Crystal record: LiAu2H6 (P321)

This crystal was built from LiAg2F6 (P321) by replacing F by H, then replacing Ag by Au.

The geometry is from PBEsol (VASP, 520 eV cutoff) under symmetry constraints. Values from the machine-learned potential PET-OMat-S follow a separate relaxation.

Computing times, on virtual CPUs of a shared server
Method | k-points | One run
PBEsol (VASP) | 9×9×8 | 61 s on 1 CPU
r2SCAN (VASP) | 9×9×8 | 3.2 min on 1 CPU
PET-OMat-S | n/a | under 1 s on 1 CPU
One run is the wall time to compute the 9-atom cell from scratch, at fixed geometry with those k-points, plus any analysis of its bands, orbitals and charges, which differs between methods.

A machine-learned potential finds that this structure, once disturbed, distorts and gains at least 15 meV per atom. The density of states is a broadened average over interpolated bands, and can be 20% or more from the value at the Fermi level itself.

The crystal is trigonal, P321 (No. 150), with a = 4.655 Å, c = 4.374 Å. Its sites are Li 1a (0, 0, 0); H 3e (0, 0.5777, 0), 3f (0, 0.3670, 1/2); Au 2d (1/3, 2/3, 0.264).

At 0 K, PET-OMat-S finds it unstable, with imaginary vibration at the zone centre (down to 67i cm⁻¹). In PBEsol it is unstable against its elements.

Property | PBEsol | PET-OMat-S
Formation energy (eV/atom) | 0.047 | 0.096
Volume per atom (Å³) | 9.12 | 9.43
Bulk modulus (GPa) | n/a | 49
Density of states at E_F (states/eV per atom) | 0.11 | n/a

It has no band gap in PBEsol, and the states at the Fermi level are mainly Au d and Au p.